Computed properties of CaSnO2S (P4mm)

The starting structure is a calculated one from the Open Quantum Materials Database.

Method
VASP relaxed the cell in r2SCAN, with PBE PAW potentials (O, S, Ca_sv, Sn_d), a 520 eV cutoff, Gaussian smearing of 0.1 eV. That geometry also served for the hybrid HSE06 (VASP) and RPA@r2SCAN (VASP). A copy was also relaxed with PBEsol (Quantum ESPRESSO).

Computing times, on virtual CPUs of a shared Intel Xeon server
Method | k-points | One run
r2SCAN (VASP) | 9×9×6 | not given
r2SCAN (GPAW) | 9×9×6 | 2.7 min on 6 CPUs
PBEsol (Quantum ESPRESSO) | 9×9×6 | not given
LAK (VASP) | 9×9×6 | not given
mTASK (VASP) | 9×9×6 | not given
HSE06 (VASP) | 8×8×6 | not given
DD-PBE0 (VASP) | 5×5×3 | not given
RPA@r2SCAN (VASP) | n/a | not given
One run is the wall time to compute the 5-atom cell from scratch, at fixed geometry with those k-points, plus any analysis of its bands, orbitals and charges, which differs between methods. HSE06 (VASP) takes its exact exchange from every second k-point along each axis. One run of DD-PBE0 (VASP) leaves out the run for its permittivity. The RPA's time for a cell covers about twenty starts of its program, on the primitive cell and several k-meshes, which count as one run.

The formation energy's elemental references include the S8 molecule. The RPA's numerical error is about 5 meV per atom in a crystal with a clear gap and 15 in one without, or at times three times that, so it doesn't resolve smaller differences.

Structure
The crystal is tetragonal (P4mm). Its primitive cell in POSCAR format:
CaSnO2S
1.0
3.8492 0 0
0 3.8492 0
0 0 5.7938
O S Ca Sn
2 1 1 1
Direct
0.5 0 0.2474
0 0.5 0.2474
0.5 0.5 0.7817
0 0 0.0024
0.5 0.5 0.3746

Ca has 4 O at 2.39 Å; Sn has 4 O at 2.06 and 1 S at 2.36 Å.

Properties
Band gap (eV): r2SCAN gives 1.22, HSE06 gives 1.83, PBEsol gives 0.64
Formation energy (eV/atom): r2SCAN gives −2.105, PBEsol gives −1.944, RPA@r2SCAN gives −2.147
Volume per atom (Å³): r2SCAN gives 17.17, PBEsol gives 16.93
Harmonic-mean electron mass (m_e): r2SCAN gives 0.198, PBEsol gives 0.159

In r2SCAN the gap is indirect; the valence edge is mainly S p; the conduction edge is mainly Sn s.

Stability
At 0 K, local-orbital PBEsol in the program SIESTA finds no imaginary vibration at the zone centre.